Computed properties of Na2AgAuF4 (Pm)

This crystal was built from NaAgF2 (P21/m) by replacing 50% of the Ag by Au in an ordered pattern.

PBEsol: plane-wave DFT (our DFT code), gave the structure
PET-MAD-S 1.6: machine-learned potential, relaxed for itself
r2SCAN: meta-GGA DFT (our DFT code), relaxed for itself

Computing times, on virtual CPUs of a shared AMD EPYC server
Method | k-points | One run
PBEsol (our DFT code) | 8×11×5 | 65 s on 1 CPU
r2SCAN (our DFT code) | 8×11×5 | 60 s on 1 CPU
HSE06 (VASP) | 8×10×6 | not given
PET-MAD-S 1.6 | n/a | under 1 s on 1 CPU
One run is the wall time to compute the 8-atom cell from scratch, at fixed geometry with those k-points, plus any analysis of its bands, orbitals and charges, which differs between methods. HSE06 (VASP) takes its exact exchange from every second k-point along each axis.

The cell's proportions changed by 27% as it relaxed. The density of states is a broadened average over interpolated bands, and can be 20% or more from the value at the Fermi level itself.

The crystal is monoclinic (Pm). Its primitive cell in extended XYZ format, in Å:
8
Lattice="4.3888 0 -0.4523 0 3.2118 0 -1.2598 0 7.9445" pbc="T T T"
F 2.575 2.409 2.801
F 0.544 0.803 4.619
F 2.931 2.409 6.139
F 0.207 0.803 1.421
Na 0.375 2.409 2.977
Na 2.747 0.803 4.469
Au 0.763 2.409 6.643
Ag 2.374 0.803 0.9

At 0 K, PBEsol finds almost no stiffness against one strain, though r2SCAN finds no imaginary vibration at the zone centre.

Property | PBEsol | PET-MAD-S 1.6 | r2SCAN
Formation energy (eV/atom) | −1.638 | −1.921 | −1.874
Volume per atom (Å³) | 13.77 | 13.81 | 13.69
Bulk modulus (GPa) | n/a | 65 | 61
Density of states within 0.4 eV of E_F (states/eV per atom) | 0.25 | n/a | 0.19
Shear modulus (GPa) | n/a | 13 | 20
Debye temperature from elasticity (K) | n/a | 198 | 244

It has no band gap in PBEsol, and the states at the Fermi level are mainly Ag d, Au d and F p. The hybrid HISS in our DFT code has no result, as it relaxes the crystal to another structure.